Relaxed structures: Ca2Rh4AlSi3

In Ca2Rh4AlSi3, one Si atom in 9 (4-fold site) was replaced by As, In or Sb. All runs used one cell of 30 atoms, in which the atoms and the lattice relaxed.

Ca2Rh4AlSi3 (C222), relaxed in r2SCAN:
{"group": "C222", "cell": {"a": 5.8, "b": 5.802, "c": 9.998}, "sites": [["Al", "2c", 0, 0.5, 0.5], ["Ca", "4k", 0.25, 0.25, 0.7525], ["Rh", "2a", 0, 0, 0], ["Rh", "2b", 0, 0.5, 0], ["Rh", "4k", 0.25, 0.25, 0.3643], ["Si", "2d", 0, 0, 0.5], ["Si", "4k", 0.25, 0.25, 0.1225]]}

Ca2Rh4AlSi3 (started in C222), relaxed in PBEsol (doubtful: it relaxed to a cell whose proportions differ from the given one's by over 8%):
{"group": "P-4m2", "cell": {"a": 4.079, "c": 9.965}, "sites": [["Al", "1c", 0.5, 0.5, 0.5], ["Ca", "2g", 0, 0.5, 0.753], ["Rh", "1a", 0, 0, 0], ["Rh", "1b", 0.5, 0.5, 0], ["Rh", "2g", 0, 0.5, 0.3641], ["Si", "1d", 0, 0, 0.5], ["Si", "2g", 0, 0.5, 0.1234]]}

Ca2Rh4AlSi3 (C222), relaxed in HSE06:
{"group": "C222", "cell": {"a": 5.796, "b": 5.801, "c": 9.937}, "sites": [["Al", "2c", 0, 0.5, 0.5], ["Ca", "4k", 0.25, 0.25, 0.7522], ["Rh", "2a", 0, 0, 0], ["Rh", "2b", 0, 0.5, 0], ["Rh", "4k", 0.25, 0.25, 0.3637], ["Si", "2d", 0, 0, 0.5], ["Si", "4k", 0.25, 0.25, 0.1214]]}

Ca2Rh4AlSi3 (C222), relaxed in HSE12s:
{"group": "C222", "cell": {"a": 5.787, "b": 5.792, "c": 9.897}, "sites": [["Al", "2c", 0, 0.5, 0.5], ["Ca", "4k", 0.25, 0.25, 0.7525], ["Rh", "2a", 0, 0, 0], ["Rh", "2b", 0, 0.5, 0], ["Rh", "4k", 0.25, 0.25, 0.3639], ["Si", "2d", 0, 0, 0.5], ["Si", "4k", 0.25, 0.25, 0.121]]}

As substituting for Si (4-fold site) in Ca2Rh4AlSi3 (C222), 1 in 9, relaxed in r2SCAN:
{"group": "C222", "cell": {"a": 5.828, "b": 17.492, "c": 9.955}, "sites": [["Al", "2c", 0, 0.5, 0.5], ["Al", "4h", 0, 0.1689, 0.5], ["As", "2d", 0, 0, 0.5], ["Ca", "4k", 0.25, 0.25, 0.7554], ["Ca", "8l", 0.2452, 0.0828, 0.249], ["Rh", "2a", 0, 0, 0], ["Rh", "2b", 0, 0.5, 0], ["Rh", "4g", 0, 0.1662, 0], ["Rh", "4g", 0, 0.3335, 0], ["Rh", "4k", 0.25, 0.25, 0.3616], ["Rh", "8l", 0.2383, 0.4127, 0.6356], ["Si", "4h", 0, 0.3303, 0.5], ["Si", "4k", 0.25, 0.25, 0.1198], ["Si", "8l", 0.248, 0.4168, 0.8765]]}

As substituting for Si (4-fold site) in Ca2Rh4AlSi3 (C222), 1 in 9, relaxed in PBEsol (doubtful: it relaxed to a cell whose proportions differ from the given one's by over 8%):
{"group": "C222", "cell": {"a": 5.794, "b": 17.386, "c": 9.931}, "sites": [["Al", "2c", 0, 0.5, 0.5], ["Al", "4h", 0, 0.1685, 0.5], ["As", "2d", 0, 0, 0.5], ["Ca", "4k", 0.25, 0.25, 0.7555], ["Ca", "8l", 0.2459, 0.0829, 0.2483], ["Rh", "2a", 0, 0, 0], ["Rh", "2b", 0, 0.5, 0], ["Rh", "4g", 0, 0.1662, 0], ["Rh", "4g", 0, 0.3335, 0], ["Rh", "4k", 0.25, 0.25, 0.3618], ["Rh", "8l", 0.2394, 0.4131, 0.6358], ["Si", "4h", 0, 0.3306, 0.5], ["Si", "4k", 0.25, 0.25, 0.121], ["Si", "8l", 0.2483, 0.4167, 0.8759]]}

As substituting for Si (4-fold site) in Ca2Rh4AlSi3 (C222), 1 in 9, relaxed in HSE06:
{"group": "C222", "cell": {"a": 5.825, "b": 17.485, "c": 9.889}, "sites": [["Al", "2c", 0, 0.5, 0.5], ["Al", "4h", 0, 0.1684, 0.5], ["As", "2d", 0, 0, 0.5], ["Ca", "4k", 0.25, 0.25, 0.7551], ["Ca", "8l", 0.2436, 0.0826, 0.2496], ["Rh", "2a", 0, 0, 0], ["Rh", "2b", 0, 0.5, 0], ["Rh", "4g", 0, 0.1661, 0], ["Rh", "4g", 0, 0.3336, 0], ["Rh", "4k", 0.25, 0.25, 0.361], ["Rh", "8l", 0.2365, 0.4125, 0.6355], ["Si", "4h", 0, 0.3296, 0.5], ["Si", "4k", 0.25, 0.25, 0.1183], ["Si", "8l", 0.2476, 0.4168, 0.8774]]}

As substituting for Si (4-fold site) in Ca2Rh4AlSi3 (C222), 1 in 9, relaxed in HSE12s:
{"group": "C222", "cell": {"a": 5.815, "b": 17.455, "c": 9.853}, "sites": [["Al", "2c", 0, 0.5, 0.5], ["Al", "4h", 0, 0.1683, 0.5], ["As", "2d", 0, 0, 0.5], ["Ca", "4k", 0.25, 0.25, 0.7551], ["Ca", "8l", 0.2439, 0.0827, 0.2492], ["Rh", "2a", 0, 0, 0], ["Rh", "2b", 0, 0.5, 0], ["Rh", "4g", 0, 0.1662, 0], ["Rh", "4g", 0, 0.3335, 0], ["Rh", "4k", 0.25, 0.25, 0.3614], ["Rh", "8l", 0.2368, 0.4127, 0.6354], ["Si", "4h", 0, 0.3299, 0.5], ["Si", "4k", 0.25, 0.25, 0.1181], ["Si", "8l", 0.2477, 0.4168, 0.8779]]}

In substituting for Si (4-fold site) in Ca2Rh4AlSi3 (C222), 1 in 9, relaxed in r2SCAN:
{"group": "C222", "cell": {"a": 5.827, "b": 17.517, "c": 10.077}, "sites": [["Al", "2c", 0, 0.5, 0.5], ["Al", "4h", 0, 0.168, 0.5], ["Ca", "4k", 0.25, 0.25, 0.7575], ["Ca", "8l", 0.2459, 0.0836, 0.2441], ["In", "2d", 0, 0, 0.5], ["Rh", "2a", 0, 0, 0], ["Rh", "2b", 0, 0.5, 0], ["Rh", "4g", 0, 0.1663, 0], ["Rh", "4g", 0, 0.3334, 0], ["Rh", "4k", 0.25, 0.25, 0.3604], ["Rh", "8l", 0.2254, 0.4084, 0.642], ["Si", "4h", 0, 0.3274, 0.5], ["Si", "4k", 0.25, 0.25, 0.1197], ["Si", "8l", 0.2489, 0.4169, 0.8787]]}

In substituting for Si (4-fold site) in Ca2Rh4AlSi3 (C222), 1 in 9, relaxed in PBEsol (doubtful: it relaxed to a cell whose proportions differ from the given one's by over 8%):
{"group": "C222", "cell": {"a": 5.791, "b": 17.409, "c": 10.053}, "sites": [["Al", "2c", 0, 0.5, 0.5], ["Al", "4h", 0, 0.1675, 0.5], ["Ca", "4k", 0.25, 0.25, 0.7579], ["Ca", "8l", 0.2454, 0.0835, 0.2436], ["In", "2d", 0, 0, 0.5], ["Rh", "2a", 0, 0, 0], ["Rh", "2b", 0, 0.5, 0], ["Rh", "4g", 0, 0.1664, 0], ["Rh", "4g", 0, 0.3334, 0], ["Rh", "4k", 0.25, 0.25, 0.3604], ["Rh", "8l", 0.2248, 0.4084, 0.6422], ["Si", "4h", 0, 0.3275, 0.5], ["Si", "4k", 0.25, 0.25, 0.1208], ["Si", "8l", 0.2489, 0.4169, 0.8781]]}

In substituting for Si (4-fold site) in Ca2Rh4AlSi3 (C222), 1 in 9, relaxed in HSE06:
{"group": "C222", "cell": {"a": 5.822, "b": 17.505, "c": 10.027}, "sites": [["Al", "2c", 0, 0.5, 0.5], ["Al", "4h", 0, 0.1681, 0.5], ["Ca", "4k", 0.25, 0.25, 0.7575], ["Ca", "8l", 0.2452, 0.0836, 0.2443], ["In", "2d", 0, 0, 0.5], ["Rh", "2a", 0, 0, 0], ["Rh", "2b", 0, 0.5, 0], ["Rh", "4g", 0, 0.1662, 0], ["Rh", "4g", 0, 0.3335, 0], ["Rh", "4k", 0.25, 0.25, 0.3592], ["Rh", "8l", 0.2245, 0.4082, 0.6427], ["Si", "4h", 0, 0.3268, 0.5], ["Si", "4k", 0.25, 0.25, 0.1181], ["Si", "8l", 0.2486, 0.417, 0.8797]]}

In substituting for Si (4-fold site) in Ca2Rh4AlSi3 (C222), 1 in 9, relaxed in HSE12s:
{"group": "C222", "cell": {"a": 5.815, "b": 17.483, "c": 9.985}, "sites": [["Al", "2c", 0, 0.5, 0.5], ["Al", "4h", 0, 0.1682, 0.5], ["Ca", "4k", 0.25, 0.25, 0.7577], ["Ca", "8l", 0.2455, 0.0837, 0.2438], ["In", "2d", 0, 0, 0.5], ["Rh", "2a", 0, 0, 0], ["Rh", "2b", 0, 0.5, 0], ["Rh", "4g", 0, 0.1663, 0], ["Rh", "4g", 0, 0.3335, 0], ["Rh", "4k", 0.25, 0.25, 0.3594], ["Rh", "8l", 0.2247, 0.4083, 0.6427], ["Si", "4h", 0, 0.327, 0.5], ["Si", "4k", 0.25, 0.25, 0.1177], ["Si", "8l", 0.2487, 0.417, 0.8802]]}

Sb substituting for Si (4-fold site) in Ca2Rh4AlSi3 (C222), 1 in 9, relaxed in r2SCAN:
{"group": "C222", "cell": {"a": 5.845, "b": 17.557, "c": 10.027}, "sites": [["Al", "2c", 0, 0.5, 0.5], ["Al", "4h", 0, 0.1698, 0.5], ["Ca", "4k", 0.25, 0.25, 0.7576], ["Ca", "8l", 0.246, 0.0839, 0.2447], ["Rh", "2a", 0, 0, 0], ["Rh", "2b", 0, 0.5, 0], ["Rh", "4g", 0, 0.1662, 0], ["Rh", "4g", 0, 0.3335, 0], ["Rh", "4k", 0.25, 0.25, 0.3601], ["Rh", "8l", 0.2293, 0.4095, 0.6387], ["Sb", "2d", 0, 0, 0.5], ["Si", "4h", 0, 0.3278, 0.5], ["Si", "4k", 0.25, 0.25, 0.1186], ["Si", "8l", 0.2482, 0.4169, 0.8776]]}

Sb substituting for Si (4-fold site) in Ca2Rh4AlSi3 (C222), 1 in 9, relaxed in PBEsol (doubtful: it relaxed to a cell whose proportions differ from the given one's by over 8%):
{"group": "C222", "cell": {"a": 5.81, "b": 17.454, "c": 10.0}, "sites": [["Al", "2c", 0, 0.5, 0.5], ["Al", "4h", 0, 0.1695, 0.5], ["Ca", "4k", 0.25, 0.25, 0.758], ["Ca", "8l", 0.246, 0.0838, 0.2441], ["Rh", "2a", 0, 0, 0], ["Rh", "2b", 0, 0.5, 0], ["Rh", "4g", 0, 0.1662, 0], ["Rh", "4g", 0, 0.3335, 0], ["Rh", "4k", 0.25, 0.25, 0.36], ["Rh", "8l", 0.2293, 0.4096, 0.6389], ["Sb", "2d", 0, 0, 0.5], ["Si", "4h", 0, 0.3279, 0.5], ["Si", "4k", 0.25, 0.25, 0.1197], ["Si", "8l", 0.2484, 0.4169, 0.877]]}

Sb substituting for Si (4-fold site) in Ca2Rh4AlSi3 (C222), 1 in 9, relaxed in HSE06:
{"group": "C222", "cell": {"a": 5.84, "b": 17.545, "c": 9.968}, "sites": [["Al", "2c", 0, 0.5, 0.5], ["Al", "4h", 0, 0.1696, 0.5], ["Ca", "4k", 0.25, 0.25, 0.7574], ["Ca", "8l", 0.2448, 0.0838, 0.2452], ["Rh", "2a", 0, 0, 0], ["Rh", "2b", 0, 0.5, 0], ["Rh", "4g", 0, 0.1661, 0], ["Rh", "4g", 0, 0.3336, 0], ["Rh", "4k", 0.25, 0.25, 0.3594], ["Rh", "8l", 0.2282, 0.4096, 0.6386], ["Sb", "2d", 0, 0, 0.5], ["Si", "4h", 0, 0.3272, 0.5], ["Si", "4k", 0.25, 0.25, 0.117], ["Si", "8l", 0.2479, 0.417, 0.8784]]}

Sb substituting for Si (4-fold site) in Ca2Rh4AlSi3 (C222), 1 in 9, relaxed in HSE12s:
{"group": "C222", "cell": {"a": 5.832, "b": 17.517, "c": 9.929}, "sites": [["Al", "2c", 0, 0.5, 0.5], ["Al", "4h", 0, 0.1697, 0.5], ["Ca", "4k", 0.25, 0.25, 0.7575], ["Ca", "8l", 0.2452, 0.0838, 0.2449], ["Rh", "2a", 0, 0, 0], ["Rh", "2b", 0, 0.5, 0], ["Rh", "4g", 0, 0.1662, 0], ["Rh", "4g", 0, 0.3336, 0], ["Rh", "4k", 0.25, 0.25, 0.3596], ["Rh", "8l", 0.2286, 0.4096, 0.6385], ["Sb", "2d", 0, 0, 0.5], ["Si", "4h", 0, 0.3274, 0.5], ["Si", "4k", 0.25, 0.25, 0.1167], ["Si", "8l", 0.248, 0.417, 0.8789]]}
